Crystal record: MnZr2MoB8 (Pmmm)

MnZr2MoB8 was derived from HfZr2MoB8 (Pmmm; itself made from ZrTaB4 by substitution) by replacing Hf by Mn.

How was it computed?
We optimised the atoms and lattice with plane-wave PBEsol in VASP, keeping the symmetry. For comparison we relaxed it with the machine-learned potential PET-OMat-S.

Computing times, on virtual CPUs of a shared server
Method | k-points | One run
PBEsol (VASP) | 10×6×5 | 4.2 min on 2 CPUs
PET-OMat-S | n/a | under 1 s on 1 CPU
One run is the wall time to compute the 12-atom cell from scratch, at fixed geometry with those k-points, plus any analysis of its bands, orbitals and charges, which differs between methods.

The density of states is a broadened average over interpolated bands, and can be 20% or more from the value at the Fermi level itself. The formation energy's elemental references include antiferromagnetic fcc Mn. The spins were started parallel, and another order may lie lower.

Where are the atoms?
The crystal is orthorhombic (Pmmm). Its primitive cell in extended XYZ format, in Å:
12
Lattice="3.093 0 0 0 5.4121 0 0 0 6.5359" pbc="T T T"
B 0 1.818 5.031
B 0 1.818 1.505
B 1.547 0.912 5.005
B 1.547 0.912 1.531
B 1.547 4.5 5.005
B 1.547 4.5 1.531
B 0 3.595 5.031
B 0 3.595 1.505
Zr 0 0 3.268
Zr 1.547 2.706 3.268
Mo 0 0 0
Mn 1.547 2.706 0

What is known of its stability?
At 0 K, PET-OMat-S finds no imaginary vibration in a supercell of 48 atoms.

What does the calculation predict?
Formation energy (eV/atom): PBEsol gives −0.669, PET-OMat-S gives −0.614
Spin moment per atom (μB): PBEsol gives 0.26
Volume per atom (Å³): PBEsol gives 9.12, PET-OMat-S gives 9.27
Bulk modulus (GPa): PET-OMat-S gives 248
Density of states within 0.4 eV of E_F (states/eV per atom): PBEsol gives 0.33

It has no band gap in PBEsol.